Crystal record: CaPtPb2O6 (Cmmm)

The starting structure is a calculated one, made by putting other elements into a structure from the Materials Project or the Crystallography Open Database and relaxing it with the learned potential PET-OMat.

How was it computed?
The geometry is from r2SCAN (our DFT code, 500 eV cutoff) under symmetry constraints. Values from PBEsol (our DFT code) and the machine-learned potential MACE-MPA-0 follow a separate relaxation.

Computing times, on virtual CPUs of a shared AMD EPYC server
Method | k-points | One run
r2SCAN (our DFT code) | 5×5×9 | 52 s on 1 CPU
PBEsol (our DFT code) | 5×5×9 | 28 s on 1 CPU
LAK (VASP) | 5×5×9 | not given
MS-B86bl (VASP) | 5×5×9 | not given
HSE06 (our DFT code) | 5×5×9 | 2.1 min on 4 CPUs
MACE-MPA-0 | n/a | under 1 s on 1 CPU
One run is the wall time to compute the 10-atom cell from scratch, at fixed geometry with those k-points, plus any analysis of its bands, orbitals and charges, which differs between methods.

The density of states is a broadened average over interpolated bands, and can be 20% or more from the value at the Fermi level itself. A review of the runs doubts the density of states, as the average over energy may be far from the value at the Fermi level itself, and can even change the other way.

Where are the atoms?
data_CaPtPb2O6
_symmetry_space_group_name_H-M 'Cmmm'
_symmetry_Int_Tables_number 65
_cell_length_a 7.566
_cell_length_b 10.688
_cell_length_c 3.489
_cell_angle_alpha 90
_cell_angle_beta 90
_cell_angle_gamma 90
loop_
_atom_site_label
_atom_site_fract_x
_atom_site_fract_y
_atom_site_fract_z
O1 0 0.1507 0.5
O2 0.3036 0.1239 0
Ca1 0 0 0
Pt1 0 0.5 0
Pb1 0.25 0.25 0.5

What is known of its stability?
At 0 K, r2SCAN finds no imaginary vibration at the zone centre.

What does the calculation predict?
Formation energy (eV/atom): r2SCAN gives −1.419, PBEsol gives −1.322, MACE-MPA-0 gives −1.444
Volume per atom (Å³): r2SCAN gives 14.11, PBEsol gives 14.14, MACE-MPA-0 gives 14.88
Bulk modulus (GPa): PBEsol gives 119, MACE-MPA-0 gives 90
Density of states at E_F (states/eV per atom): r2SCAN gives 0.21, PBEsol gives 0.31
Shear modulus (GPa): PBEsol gives 48, MACE-MPA-0 gives 42

It has no band gap in r2SCAN, and the states at the Fermi level are mainly Pt d and O p. With 7×7×12 k-points in place of 5×5×9, r2SCAN gives a density of states at E_F of 0.15 states/eV per atom.